Relaxed structures: ScTaSe2Te2

A uniaxial stress strained ScTaSe2Te2 along [11-20]. Positive strain is tensile. The atoms and the rest of the lattice relaxed, so that the only stress is the imposed one.

ScTaSe2Te2 (P3m1), -2% uniaxial strain along [11-20], relaxed in PBE+D3(BJ) (GPAW):
{"group": "Cm", "cell": {"a": 6.224, "b": 3.487, "c": 13.56, "beta": 90.03}, "sites": [["Sc", "2a", 0.0006, 0, 0.7704], ["Se", "2a", 0.0027, 0, 0.3727], ["Se", "2a", 0.3298, 0, 0.8849], ["Ta", "2a", 0.3342, 0, 0.2547], ["Te", "2a", 0.0031, 0, 0.1133], ["Te", "2a", 0.3296, 0, 0.6041]]}

ScTaSe2Te2 (P3m1), -1% uniaxial strain along [11-20], relaxed in PBE+D3(BJ) (GPAW):
{"group": "Cm", "cell": {"a": 6.192, "b": 3.522, "c": 13.557, "beta": 90.02}, "sites": [["Sc", "2a", 0.0004, 0, 0.7705], ["Se", "2a", 0.0013, 0, 0.3724], ["Se", "2a", 0.3316, 0, 0.8848], ["Ta", "2a", 0.3336, 0, 0.2546], ["Te", "2a", 0.0014, 0, 0.1135], ["Te", "2a", 0.3318, 0, 0.6042]]}

ScTaSe2Te2 (P3m1), +1% uniaxial strain along [11-20], relaxed in PBE+D3(BJ) (GPAW):
{"group": "Cm", "cell": {"a": 6.128, "b": 3.594, "c": 13.535, "beta": 90.0}, "sites": [["Sc", "2a", 0.0006, 0, 0.2293], ["Se", "2a", 0.0013, 0, 0.6279], ["Se", "2a", 0.1649, 0.5, 0.1154], ["Ta", "2a", 0.1669, 0.5, 0.7454], ["Te", "2a", 0.0015, 0, 0.8864], ["Te", "2a", 0.1647, 0.5, 0.3956]]}

ScTaSe2Te2 (P3m1), +2% uniaxial strain along [11-20], relaxed in PBE+D3(BJ) (GPAW):
{"group": "Cm", "cell": {"a": 6.091, "b": 3.629, "c": 13.519, "beta": 90.0}, "sites": [["Sc", "2a", 0.0012, 0, 0.2293], ["Se", "2a", 0.0026, 0, 0.628], ["Se", "2a", 0.1632, 0.5, 0.1155], ["Ta", "2a", 0.1672, 0.5, 0.7454], ["Te", "2a", 0.003, 0, 0.8864], ["Te", "2a", 0.1628, 0.5, 0.3955]]}

ScTaSe2Te2 (P3m1), +2% uniaxial strain along [11-20], other dimensions held, relaxed in PBE+D3(BJ) (GPAW):
{"group": "Cm", "cell": {"a": 6.163, "b": 3.629, "c": 13.55, "beta": 90.0}, "sites": [["Sc", "2a", 0.0005, 0, 0.229], ["Se", "2a", 0.0018, 0, 0.6288], ["Se", "2a", 0.1643, 0.5, 0.1161], ["Ta", "2a", 0.1672, 0.5, 0.7454], ["Te", "2a", 0.0021, 0, 0.8857], ["Te", "2a", 0.1641, 0.5, 0.395]]}
